Trigonal ReSeTe from first principles

This crystal was derived from MoSeTe (P-3m1) by replacing Mo by Re.

Method
We optimised the atoms and lattice with plane-wave PBE+D3(BJ) in VASP, keeping the symmetry.

Computing times, on virtual CPUs of a shared server
Method | k-points | One run
PBE+D3(BJ) (VASP) | 14×14×3 | not given
r2SCAN (GPAW) | 14×14×3 | 4.4 min on 6 CPUs
One run is the wall time to compute the 6-atom cell from scratch, at fixed geometry with those k-points, plus any analysis of its bands, orbitals and charges, which differs between methods.

A machine-learned potential finds that this structure, once disturbed, distorts and gains at least 74 meV per atom. The density of states is a broadened average over interpolated bands, and can be 20% or more from the value at the Fermi level itself.

Properties
Formation energy (eV/atom): PBE+D3(BJ) gives 0.070
Volume per atom (Å³): PBE+D3(BJ) gives 21.36
Bulk modulus (GPa): PBE+D3(BJ) gives 43
Density of states at E_F (states/eV per atom): PBE+D3(BJ) gives 0.76
Shear modulus (GPa): PBE+D3(BJ) gives 22
Highest phonon at Γ (cm⁻¹): PBE+D3(BJ) gives 244

It has no band gap in PBE+D3(BJ), and the states at the Fermi level are mainly Re d.

Stability
At 0 K, PBE+D3(BJ) finds no imaginary vibration at the zone centre. In PBE+D3(BJ) it is unstable against its elements.

Structure
data_ReSeTe
_symmetry_space_group_name_H-M 'P-3m1'
_symmetry_Int_Tables_number 164
_cell_length_a 3.33
_cell_length_b 3.33
_cell_length_c 13.352
_cell_angle_alpha 90
_cell_angle_beta 90
_cell_angle_gamma 120
loop_
_atom_site_label
_atom_site_fract_x
_atom_site_fract_y
_atom_site_fract_z
Se1 0.6667 0.3333 0.388
Re1 0.3333 0.6667 0.2689
Te1 0.6667 0.3333 0.1212